Trigonal MnCo2Al4 from first principles

The starting structure is a calculated one from the Alexandria database (agm006018849).

VASP relaxed the cell in PBEsol, with PBE PAW potentials (Al, Mn_pv, Co), a 500 eV cutoff, Gaussian smearing of 0.1 eV. A copy was also relaxed with the machine-learned potential PET-OMat-S.

Computing times, on virtual CPUs of a shared Intel Xeon server
Method | k-points | One run
PBEsol (VASP) | 11×11×11 | not given
revTPSS (VASP) | 11×11×11 | not given
mBEEF (VASP) | 11×11×11 | not given
RPA@PBEsol (VASP) | n/a | not given
PET-OMat-S | n/a | under 1 s on 1 CPU
PBEsol+DMFT (w2dynamics) | 10×10×10 | 13 min on 8 CPUs
One run is the wall time to compute the 7-atom cell from scratch, at fixed geometry with those k-points, plus any analysis of its bands, orbitals and charges, which differs between methods. The RPA's time for a cell covers about twenty starts of its program, on the primitive cell and several k-meshes, which count as one run. DMFT's k-points and times are for primitive cells, which can have fewer atoms, and one run covers its bands and all the iterations of its loop.

The formation energy's elemental references include antiferromagnetic fcc Mn. The anisotropy is the energy with the spins across an axis, as a mean over such directions, less that with them along it. Here that axis is the crystal's main axis of symmetry. It is the spin-orbit part alone, with no dipolar or shape energy, for a perfectly ordered crystal at 0 K, from the magnetic force theorem on a finer k-mesh than the one listed (in the first method, 18×18×18). In tests on 17 metals, PBEsol gave the measured sign for 16, but came within a factor of two for only 10. Bulk MnCo2Al4 was computed with parallel spins. At its relaxed geometry under PBEsol, one antiparallel start ends about 100 meV per magnetic atom higher, and no other order was tried.

The crystal is trigonal (R-3m). Its primitive cell in POSCAR format:
MnCo2Al4
1.0
2.0258 3.5089 0
-2.0258 3.5089 0
0 -2.3392 6.4268
Al Mn Co
4 1 2
Direct
0.1317 0.1317 0.3951
0.8683 0.8683 0.6049
0.3876 0.3876 0.1628
0.6124 0.6124 0.8372
0 0 0
0.2582 0.2582 0.7745
0.7418 0.7418 0.2255

At 0 K, PET-OMat-S finds no imaginary vibration in a supercell of 56 atoms. The RPA's numerical error is about 5 meV per atom in a crystal with a clear gap and 15 in one without (40 in a magnetic metal), or at times three times that, so it doesn't resolve smaller differences. Its formation energies count from magnetic elements whose own energies can be 0.1 to 0.2 eV per atom off. In RPA@PBEsol (VASP), at the PBEsol geometry and so with some strain energy, this crystal's formation energy from the elements is −0.377 eV/atom.

Property | PBEsol | PET-OMat-S
Formation energy (eV/atom) | −0.440 | −0.448
Spin moment per atom (μB) | 0.44 | n/a
Volume per atom (Å³) | 13.05 | 13.46
Magnetocrystalline anisotropy (positive for an easy axis), in meV/atom | 0.002 | n/a

It has no band gap in PBEsol, and the states at the Fermi level are mainly Co d and Mn d. OFR2 in the program VASP has no result, as it failed a test of convergence. Dynamical mean-field theory (PBEsol+DMFT in w2dynamics; U = 7.3 eV and J = 0.88 eV on Co d; U = 6 eV and J = 0.76 eV on Mn d) describes the paramagnet at 600 K. Such results depend on U and J. The paramagnet is a bad metal, in which d electrons of Mn scatter too strongly to form quasiparticles, so it has no mass enhancement. It has unscreened d moments of up to 2.7 μB.